Relaxed structures: Pb3S2Se

Biaxial strain was applied to Pb3S2Se in the (0001) plane. Positive strain is tensile. Indices refer to the conventional cell of the ordered crystal (P-3m1). On the cubic axes of the simpler crystal in which S and Se aren't told apart, (0001) is of the type {111}. The atoms and the rest of the lattice relaxed, so that the only stress is the imposed one.

Pb3S2Se (P-3m1), -1.6% biaxial strain in the (0001) plane, relaxed in LDA (VASP):
{"group": "P-3m1", "cell": {"a": 4.117, "c": 10.428}, "sites": [["Pb", "1a", 0, 0, 0], ["Pb", "2d", "1/3", "2/3", 0.6751], ["S", "2d", "1/3", "2/3", 0.1626], ["Se", "1b", 0, 0, 0.5]]}

Pb3S2Se (P-3m1), -0.8% biaxial strain in the (0001) plane, relaxed in LDA (VASP):
{"group": "P-3m1", "cell": {"a": 4.15, "c": 10.337}, "sites": [["Pb", "1a", 0, 0, 0], ["Pb", "2d", "1/3", "2/3", 0.6753], ["S", "2d", "1/3", "2/3", 0.1625], ["Se", "1b", 0, 0, 0.5]]}

Pb3S2Se (P-3m1), +0.8% biaxial strain in the (0001) plane, relaxed in LDA (VASP):
{"group": "P-3m1", "cell": {"a": 4.217, "c": 10.154}, "sites": [["Pb", "1a", 0, 0, 0], ["Pb", "2d", "1/3", "2/3", 0.6755], ["S", "2d", "1/3", "2/3", 0.1625], ["Se", "1b", 0, 0, 0.5]]}

Pb3S2Se (P-3m1), +1.6% biaxial strain in the (0001) plane, relaxed in LDA (VASP):
{"group": "P-3m1", "cell": {"a": 4.251, "c": 10.061}, "sites": [["Pb", "1a", 0, 0, 0], ["Pb", "2d", "1/3", "2/3", 0.6756], ["S", "2d", "1/3", "2/3", 0.1624], ["Se", "1b", 0, 0, 0.5]]}

Pb3S2Se (P-3m1), +1.6% biaxial strain in the (0001) plane, other dimensions held, relaxed in LDA (VASP):
{"group": "P-3m1", "cell": {"a": 4.251, "c": 10.244}, "sites": [["Pb", "1a", 0, 0, 0], ["Pb", "2d", "1/3", "2/3", 0.6754], ["S", "2d", "1/3", "2/3", 0.1625], ["Se", "1b", 0, 0, 0.5]]}
